Relaxed structures: Ni2Cu3Al

Biaxial strain was applied to Ni2Cu3Al in the (001) plane. Positive strain is tensile. Indices refer to the conventional cell of the ordered crystal (Pm). The atoms and the rest of the lattice relaxed, so that the only stress is the imposed one.

Ni2Cu3Al (Pm), -2.4% biaxial strain in the (001) plane, spin-polarized, relaxed in PBE (VASP):
{"group": "Pm", "cell": {"a": 4.259, "b": 2.563, "c": 12.816, "beta": 90.3}, "sites": [["Al", "1a", 0.6677, 0, 0.0934], ["Al", "1b", 0.8566, 0.5, 0.9012], ["Cu", "1a", 0.3142, 0, 0.2574], ["Cu", "1a", 0.3564, 0, 0.9155], ["Cu", "1a", 0.6779, 0, 0.7409], ["Cu", "1b", 0.1655, 0.5, 0.0836], ["Cu", "1b", 0.817, 0.5, 0.26], ["Cu", "1b", 0.8198, 0.5, 0.5802], ["Ni", "1a", 0.3151, 0, 0.5815], ["Ni", "1a", 0.6604, 0, 0.4206], ["Ni", "1b", 0.1645, 0.5, 0.4214], ["Ni", "1b", 0.185, 0.5, 0.7443]]}

Ni2Cu3Al (Pm), -1.2% biaxial strain in the (001) plane, spin-polarized, relaxed in PBE (VASP):
{"group": "Pm", "cell": {"a": 4.312, "b": 2.595, "c": 12.709, "beta": 90.32}, "sites": [["Al", "1a", 0.6669, 0, 0.0932], ["Al", "1b", 0.8568, 0.5, 0.9015], ["Cu", "1a", 0.3142, 0, 0.2573], ["Cu", "1a", 0.3563, 0, 0.9153], ["Cu", "1a", 0.6767, 0, 0.7413], ["Cu", "1b", 0.1646, 0.5, 0.0837], ["Cu", "1b", 0.8173, 0.5, 0.2596], ["Cu", "1b", 0.8208, 0.5, 0.5804], ["Ni", "1a", 0.3158, 0, 0.5814], ["Ni", "1a", 0.6608, 0, 0.4207], ["Ni", "1b", 0.1653, 0.5, 0.4213], ["Ni", "1b", 0.1845, 0.5, 0.7443]]}

Ni2Cu3Al (Pm), +1.2% biaxial strain in the (001) plane, spin-polarized, relaxed in PBE (VASP):
{"group": "Pm", "cell": {"a": 4.417, "b": 2.658, "c": 12.496, "beta": 90.37}, "sites": [["Al", "1a", 0.6655, 0, 0.0929], ["Al", "1b", 0.8565, 0.5, 0.9018], ["Cu", "1a", 0.3145, 0, 0.257], ["Cu", "1a", 0.3555, 0, 0.915], ["Cu", "1a", 0.674, 0, 0.7418], ["Cu", "1b", 0.1627, 0.5, 0.0838], ["Cu", "1b", 0.8182, 0.5, 0.2591], ["Cu", "1b", 0.8235, 0.5, 0.5807], ["Ni", "1a", 0.3173, 0, 0.5813], ["Ni", "1a", 0.6613, 0, 0.4209], ["Ni", "1b", 0.1672, 0.5, 0.4213], ["Ni", "1b", 0.184, 0.5, 0.7444]]}

Ni2Cu3Al (Pm), +2.4% biaxial strain in the (001) plane, spin-polarized, relaxed in PBE (VASP):
{"group": "Pm", "cell": {"a": 4.469, "b": 2.689, "c": 12.39, "beta": 90.38}, "sites": [["Al", "1a", 0.6647, 0, 0.0929], ["Al", "1b", 0.8563, 0.5, 0.9018], ["Cu", "1a", 0.3147, 0, 0.2568], ["Cu", "1a", 0.355, 0, 0.915], ["Cu", "1a", 0.6728, 0, 0.7419], ["Cu", "1b", 0.1613, 0.5, 0.0838], ["Cu", "1b", 0.819, 0.5, 0.2591], ["Cu", "1b", 0.8248, 0.5, 0.5808], ["Ni", "1a", 0.3177, 0, 0.5812], ["Ni", "1a", 0.6613, 0, 0.4211], ["Ni", "1b", 0.1682, 0.5, 0.4213], ["Ni", "1b", 0.1841, 0.5, 0.7444]]}

Ni2Cu3Al (Pm), +2.4% biaxial strain in the (001) plane, other dimensions held, spin-polarized, relaxed in PBE (VASP):
{"group": "Pm", "cell": {"a": 4.469, "b": 2.689, "c": 12.602, "beta": 90.35}, "sites": [["Al", "1a", 0.665, 0, 0.0934], ["Al", "1b", 0.8576, 0.5, 0.901], ["Cu", "1a", 0.3146, 0, 0.2576], ["Cu", "1a", 0.3563, 0, 0.9146], ["Cu", "1a", 0.6734, 0, 0.7414], ["Cu", "1b", 0.1621, 0.5, 0.0838], ["Cu", "1b", 0.8185, 0.5, 0.2597], ["Cu", "1b", 0.8237, 0.5, 0.5806], ["Ni", "1a", 0.317, 0, 0.581], ["Ni", "1a", 0.6605, 0, 0.4213], ["Ni", "1b", 0.1672, 0.5, 0.4217], ["Ni", "1b", 0.1842, 0.5, 0.7439]]}
